Tetragonal AuAgAl2 from first principles

AuAgAl2 was modelled from PdAgAl2 (P4/mmm) by replacing Pd by Au.

How was it computed?
Structure relaxed by r2SCAN in our DFT code. Relaxed separately: PBEsol (our DFT code).

Computing times, on virtual CPUs of a shared AMD EPYC server
Method | k-points | One run
r2SCAN (our DFT code) | 12×12×6 | 42 s on 1 CPU
r2SCAN (VASP) | 12×12×6 | not given
PBEsol (our DFT code) | 12×12×6 | 25 s on 1 CPU
SCAN (VASP) | 12×12×6 | not given
v2-sregTM (VASP) | 12×12×6 | not given
HSEsol (our DFT code) | 10×10×5 | 65 s on 2 CPUs
HSE06 (our DFT code) | 10×10×5 | 64 s on 2 CPUs
One run is the wall time to compute the 4-atom cell from scratch, at fixed geometry with those k-points, plus any analysis of its bands, orbitals and charges, which differs between methods.

The cell's proportions changed by 26% as it relaxed. A machine-learned potential finds that this structure, once disturbed, distorts and gains at least 50 meV per atom. The plasma energy is the unscreened one, from the bands' slopes on the Fermi surface, which was sampled on a fine grid of its own, and not on the k-mesh. It is not the plasmon's energy, which is shifted by transitions between bands. Among metals that have been measured, Drude fits to optical data mostly come within 10% of such values for simple and noble metals. They are up to about 40% lower for transition metals and their compounds, and lower still for strongly correlated ones. The mean over directions is a root mean square, and can be far from the value in any one direction: here the values in the basal plane and along c differ by a factor of up to 1.6. Spin-orbit coupling can matter with Au: in tests on metals with 5d elements, it lowered the plasma energy by 5% typically and 17% at most. The product ρλ of resistivity and mean free path follows from the Fermi surface alone, which was sampled on a fine grid of its own, and not on the k-mesh. It assumes one mean free path λ for all electrons, and gives neither ρ nor λ by itself. The smaller it is, the less resistivity a thin film's or wire's surfaces add. As a guide to real films it is rough: among metals that have been measured, fits to resistivity against thickness match it for some, and are larger for most, at times tenfold. The mean over directions is a harmonic one, and can be far from the value in any one direction: here the values in the basal plane and along c differ by a factor of up to 2.4. Spin-orbit coupling can matter with Au: in tests on W and Pt, it raised ρλ by 10 to 25%.

Where are the atoms?
The crystal is tetragonal (P4/mmm). Its primitive cell in POSCAR format:
AuAgAl2
1.0
3.3875 0 0
0 3.3875 0
0 0 5.6955
Al Au Ag
2 1 1
Direct
0.5 0.5 0.2462
0.5 0.5 0.7538
0 0 0
0 0 0.5

What does the calculation predict?
Method | Formation energy (eV/atom) | Volume per atom (Å³) | Drude plasma energy (mean over directions), in eV | Resistivity times mean free path, ρλ (mean over directions), in 10⁻¹⁶ Ω m²
r2SCAN | −0.113 | 16.34 | 8.20 | 9.8
PBEsol | −0.179 | 16.17 | 8.03 | 9.5

It has no band gap in r2SCAN. It has none in HSEsol or HSE06 either.

What is known of its stability?
At 0 K, PBEsol finds almost no stiffness against one strain.